Trigonal Ni3PtAs8 from first principles

Ni3PtAs8 was built from PtAs2 (Pa-3) by replacing 75% of the Pt by Ni in an ordered pattern.

Method
PBEsol: plane-wave DFT, gave the structure
PET-OMat-S: machine-learned potential, relaxed for itself

Computing times, on virtual CPUs of a shared Intel Xeon (Granite Rapids) server
Method | k-points | One run
PBEsol | 6×6×6 | 3.1 min on 1 CPU
PET-OMat-S | n/a | under 1 s on 1 CPU
One run is the wall time to compute the 12-atom cell from scratch, at fixed geometry with those k-points, plus any analysis of its bands, orbitals and charges, which differs between methods.

The density of states is a broadened average over interpolated bands, and can be 20% or more from the value at the Fermi level itself. The properties listed below are for a state with no moment on Ni.

Structure
The crystal is trigonal, R-3 (No. 148, hexagonal axes), with a = 8.181 Å, c = 10.002 Å. Its sites are As 18f (0.2595, 0.2561, 0.1304), 6c (0, 0, 0.3764); Ni 9e (0, 1/2, 0); Pt 3a (0, 0, 0).

Properties
Property | PBEsol | PET-OMat-S
Formation energy (eV/atom) | −0.345 | −0.294
Volume per atom (Å³) | 16.10 | 16.78
Bulk modulus (GPa) | 137 | 117
Density of states within 0.4 eV of E_F (states/eV per atom) | 0.25 | n/a
Shear modulus (GPa) | 72 | 54
Debye temperature from elasticity (K) | 386 | 336

It has no band gap in PBEsol, and the states at the Fermi level are mainly As p and Ni d.

Stability
At 0 K, PET-OMat-S finds no imaginary vibration at the zone centre. Its PBEsol energy of mixing from PtAs2 and NiAs2 in the Pa-3 structure is +13 meV/atom.